Relaxed structures: Sr8In2P

One point defect at a time was put into Sr8In2P: Sr vacancy (8-fold site); In interstitial. The perfect cell has 33 atoms. Its lattice was held, and the atoms relaxed.

A neutral Sr vacancy (8-fold site) in Sr8In2P (P-1), 33-atom cell, relaxed in r2SCAN:
32
Lattice="-0.5111 4.4314 9.1827 12.2972 -2.2157 -0.0954 0.5111 8.8627 -9.1827" pbc="T T T"
In 4.303 6.652 -6.523
Sr 6.72 8.995 -6.36
Sr 9.917 6.664 -4.87
Sr 2.873 4.395 -4.556
Sr 2.872 8.89 -4.515
Sr 5.912 2.088 -2.941
In 8.497 4.366 -2.823
Sr 5.968 6.643 -2.831
In 8.51 8.912 -2.769
Sr 12.275 -0.011 -2.186
Sr 12.233 4.446 -2.16
Sr 12.272 8.846 -2.113
Sr 9.262 2.182 -0.259
Sr 9.277 6.641 -0.249
Sr 9.278 11.109 -0.218
P 0.018 4.415 -0.088
P 0.068 0.029 -0.034
Sr 3.054 4.447 0.006
P 0.026 8.839 0.021
Sr 3.046 8.743 0.236
Sr 3.053 0.141 0.309
Sr 0.11 2.293 2.021
Sr 0.118 6.54 2.021
Sr 0.108 11.099 1.999
Sr 6.507 4.442 2.6
Sr 6.24 8.73 2.792
In 3.592 2.788 3.03
In 3.631 6.122 2.964
Sr 9.403 2.177 4.291
Sr 9.539 6.654 4.282
Sr 5.405 2.328 6.332
In 8.086 4.433 6.339

A neutral Sr vacancy (8-fold site) in Sr8In2P (P-1), 33-atom cell, relaxed in PBEsol:
32
Lattice="-0.4795 4.3458 9.0214 12.0877 -2.1729 -0.0631 0.4795 8.6918 -9.0215" pbc="T T T"
In 4.235 6.523 -6.433
Sr 6.585 8.863 -6.207
Sr 9.727 6.543 -4.783
Sr 2.815 4.326 -4.442
Sr 2.81 8.704 -4.406
Sr 5.78 2.029 -2.867
In 8.335 4.265 -2.751
Sr 5.856 6.524 -2.771
In 8.357 8.79 -2.693
Sr 12.079 -0.04 -2.157
Sr 12.014 4.359 -2.133
Sr 12.064 8.7 -2.08
Sr 9.096 2.122 -0.219
Sr 9.109 6.519 -0.211
P 0.028 4.319 -0.104
Sr 9.088 10.902 -0.132
P 0.05 0.03 -0.009
Sr 3.03 4.362 -0.02
P 0.031 8.671 0.003
Sr 3.015 8.558 0.205
Sr 3.005 0.161 0.29
Sr 0.117 2.251 2.017
Sr 0.132 6.414 1.994
Sr 0.115 10.878 1.992
Sr 6.422 4.351 2.57
Sr 6.155 8.54 2.762
In 3.559 5.983 2.943
In 3.502 2.785 3.043
Sr 9.296 2.131 4.178
Sr 9.407 6.513 4.199
In 7.966 4.305 6.24
Sr 5.276 2.285 6.294

A neutral In interstitial in Sr8In2P (P-1), 33-atom cell, relaxed in r2SCAN:
34
Lattice="-0.5111 4.4314 9.1827 12.2972 -2.2157 -0.0954 0.5111 8.8627 -9.1827" pbc="T T T"
In 4.191 6.554 -6.37
Sr 6.767 8.831 -6.331
Sr 10.059 6.626 -4.951
Sr 2.695 4.393 -4.385
Sr 2.75 8.834 -4.432
Sr 5.967 2.314 -2.944
In 8.532 8.744 -2.86
In 8.553 4.552 -2.824
Sr 5.884 6.609 -2.808
Sr 12.164 0.013 -2.111
Sr 12.183 4.447 -2.115
Sr 12.197 8.832 -2.122
In 6.627 0.012 -0.484
Sr 9.275 11.013 -0.253
Sr 9.23 2.295 -0.215
Sr 9.248 6.662 -0.181
P 12.286 2.223 -0.1
P 12.291 6.637 -0.086
Sr 3.028 4.428 0.128
Sr 3.022 8.85 0.121
Sr 3.17 0.003 0.194
Sr 0.146 2.223 2.003
Sr 0.072 6.638 2.025
Sr 0.098 11.077 1.997
Sr 6.348 8.904 2.649
Sr 6.342 4.42 2.659
In 3.776 6.667 2.73
In 3.694 2.279 2.842
Sr 9.481 2.215 4.334
Sr 9.46 6.674 4.305
Sr 2.274 4.487 4.854
Sr 5.413 2.142 6.296
In 8.026 4.44 6.347
P -0.451 4.431 9.151

A neutral In interstitial in Sr8In2P (P-1), 33-atom cell, relaxed in PBEsol:
34
Lattice="-0.4795 4.3458 9.0214 12.0877 -2.1729 -0.0631 0.4795 8.6918 -9.0215" pbc="T T T"
In 4.098 6.399 -6.261
Sr 6.629 8.651 -6.128
Sr 9.893 6.514 -4.901
Sr 2.626 4.3 -4.251
Sr 2.693 8.665 -4.323
Sr 5.86 2.263 -2.895
In 8.413 4.481 -2.771
In 8.38 8.572 -2.781
Sr 5.755 6.474 -2.703
Sr 11.928 -0.003 -2.075
Sr 11.96 4.368 -2.092
Sr 11.958 8.67 -2.08
In 6.483 0.034 -0.392
Sr 9.076 2.255 -0.179
Sr 9.093 10.807 -0.192
Sr 9.076 6.531 -0.122
P 12.084 6.505 -0.063
P 0.041 0.001 -0.009
P 0.007 4.356 -0.028
Sr 3.012 4.33 0.085
Sr 2.993 8.679 0.077
Sr 3.093 0.002 0.192
Sr 0.16 2.201 1.994
Sr 0.11 6.504 2.005
Sr 0.106 10.847 1.993
Sr 6.266 4.331 2.602
Sr 6.275 8.733 2.591
In 3.72 6.538 2.679
In 3.639 2.254 2.791
Sr 9.333 2.165 4.226
Sr 9.32 6.541 4.213
Sr 2.24 4.402 4.83
Sr 5.318 2.119 6.233
In 7.915 4.346 6.25
